Relaxed structures: CaMgSb2

One point defect at a time was put into CaMgSb2: Sb-on-Mg antisite; H interstitial. The perfect cell has 32 atoms. Its lattice was held, and the atoms relaxed.

CaMgSb2 (Pmmn), relaxed in PBEsol:
{"group": "Pmmn", "origin": 2, "cell": {"a": 4.363, "b": 4.383, "c": 11.15}, "sites": [["Ca", "2a", 0.25, 0.25, 0.2197], ["Mg", "2b", 0.25, 0.75, 0.5003], ["Sb", "2a", 0.25, 0.25, 0.6682], ["Sb", "2b", 0.25, 0.75, 0.0001]]}

A neutral Sb-on-Mg antisite in CaMgSb2 (Pmmn), 32-atom cell, relaxed in PBEsol:
32
Lattice="0 4.3827 4.3625 0 -4.3827 4.3625 22.3006 0 0" pbc="T T T"
Mg 5.575 -1.094 1.089
Mg 16.73 -1.096 1.093
Sb 22.279 -1.097 1.094
Ca 13.607 1.096 1.094
Sb 18.601 1.096 1.093
Ca 2.389 1.096 1.209
Mg 16.723 -3.287 3.274
Sb 3.548 -1.251 3.269
Sb 14.851 -1.096 3.274
Ca 19.839 -1.094 3.274
Ca 8.759 -0.972 3.269
Sb 5.575 1.096 3.273
Sb 11.216 1.096 3.289
Mg 16.723 1.096 3.274
Sb 22.231 1.096 3.268
Ca 8.759 3.163 3.269
Sb 14.851 3.287 3.274
Ca 19.839 3.286 3.274
Sb 7.602 -3.287 5.295
Ca 2.39 1.096 5.329
Mg 5.575 -1.098 5.452
Sb 11.181 -1.082 5.453
Mg 16.73 -1.096 5.455
Sb 22.279 -1.095 5.457
Ca 13.623 1.096 5.455
Sb 18.601 1.096 5.455
Sb 11.181 3.274 5.453
Sb 7.599 1.096 5.604
Sb 3.548 -0.941 7.632
Sb 0.042 1.096 7.629
Mg 5.568 1.096 7.632
Sb 11.1 1.096 7.622

A neutral Sb-on-Mg antisite in CaMgSb2 (Pmmn), 32-atom cell, relaxed in r2SCAN:
32
Lattice="0 4.4232 4.4158 0 -4.4232 4.4158 22.8873 0 0" pbc="T T T"
Mg 5.724 -1.106 1.103
Mg 17.167 -1.105 1.105
Sb 22.848 -1.106 1.11
Ca 13.926 1.106 1.105
Sb 18.998 1.106 1.105
Ca 2.37 1.106 1.199
Mg 5.729 -3.317 3.311
Mg 17.164 -3.317 3.314
Sb 3.754 -1.254 3.314
Sb 15.333 -1.106 3.313
Ca 20.39 -1.105 3.315
Ca 9.072 -1.016 3.306
Sb 5.7 1.106 3.306
Sb 11.514 1.106 3.338
Mg 17.164 1.106 3.313
Sb 22.818 1.106 3.308
Ca 9.072 3.228 3.306
Sb 15.333 3.318 3.313
Ca 20.39 3.317 3.315
Sb 7.696 -3.317 5.382
Ca 2.368 1.106 5.425
Mg 5.724 -1.106 5.519
Sb 11.487 -1.083 5.516
Mg 17.167 -1.106 5.521
Sb 22.848 -1.106 5.526
Ca 13.956 1.106 5.522
Sb 18.997 1.106 5.522
Sb 11.487 3.294 5.516
Sb 7.689 1.106 5.649
Sb 3.754 -0.958 7.729
Sb 0.01 1.106 7.725
Sb 11.436 1.106 7.705

A neutral H interstitial in CaMgSb2 (Pmmn), 32-atom cell, relaxed in PBEsol (doubtful: the cells may differ in a second way, such as a distortion that only some of them made, so their differences needn't come from the stated change):
33
Lattice="0 4.3827 4.3625 0 -4.3827 4.3625 22.3006 0 0" pbc="T T T"
Ca 2.584 1.029 1.102
Sb 7.515 1.032 1.093
Sb 0.002 -1.162 1.249
Mg 5.661 -1.162 1.199
Mg 16.749 -1.162 1.218
Ca 13.635 1.031 1.218
Sb 18.621 1.029 1.219
Sb 0.047 1.034 3.246
Mg 5.653 -3.257 3.277
Sb 3.552 -1.162 3.283
H 6.483 -1.162 3.266
Ca 8.605 -1.162 3.267
Mg 5.653 0.933 3.277
Sb 3.832 3.221 3.282
Ca 8.629 3.221 3.278
Sb 11.189 -3.357 3.439
Mg 16.742 -3.353 3.399
Sb 14.871 -1.162 3.399
Ca 19.86 -1.162 3.399
Sb 11.189 1.033 3.439
Mg 16.742 1.029 3.399
Sb 14.872 3.221 3.4
Ca 19.853 3.221 3.397
Mg 5.657 -1.162 5.36
Sb 11.152 -1.162 5.428
Sb 11.154 3.221 5.429
Ca 2.584 1.03 5.464
Sb 7.515 1.027 5.456
Sb 0.005 -1.162 5.615
Mg 16.749 -1.162 5.58
Ca 13.635 1.028 5.581
Sb 18.621 1.03 5.581
Sb 0.047 1.024 7.608

A neutral H interstitial in CaMgSb2 (Pmmn), 32-atom cell, relaxed in r2SCAN (doubtful: the cells may differ in a second way, such as a distortion that only some of them made, so their differences needn't come from the stated change):
33
Lattice="0 4.4232 4.4158 0 -4.4232 4.4158 22.8873 0 0" pbc="T T T"
Ca 2.638 1.038 1.096
Sb 7.636 1.042 1.093
Mg 5.823 -1.173 1.215
Mg 17.185 -1.173 1.249
Sb 19.017 1.039 1.249
Sb 22.884 -1.173 1.295
Ca 13.945 1.04 1.258
Sb 0.052 1.044 3.249
Mg 5.817 -3.271 3.304
Sb 3.726 -1.173 3.309
H 6.682 -1.173 3.289
Ca 8.811 -1.173 3.288
Mg 5.817 0.926 3.304
Sb 4.034 3.25 3.309
Ca 8.869 3.25 3.298
Sb 11.48 -3.387 3.511
Mg 17.182 -3.384 3.457
Sb 15.349 -1.173 3.457
Ca 20.423 -1.173 3.462
Sb 11.48 1.041 3.511
Mg 17.182 1.038 3.457
Sb 15.35 3.25 3.458
Ca 20.417 3.25 3.461
Mg 5.817 -1.173 5.399
Sb 11.43 -1.173 5.459
Ca 2.638 1.039 5.511
Sb 7.636 1.036 5.508
Sb 11.433 3.25 5.463
Sb 0 -1.173 5.714
Mg 17.184 -1.173 5.664
Ca 13.945 1.037 5.674
Sb 19.017 1.039 5.665
Sb 0.052 1.034 7.665
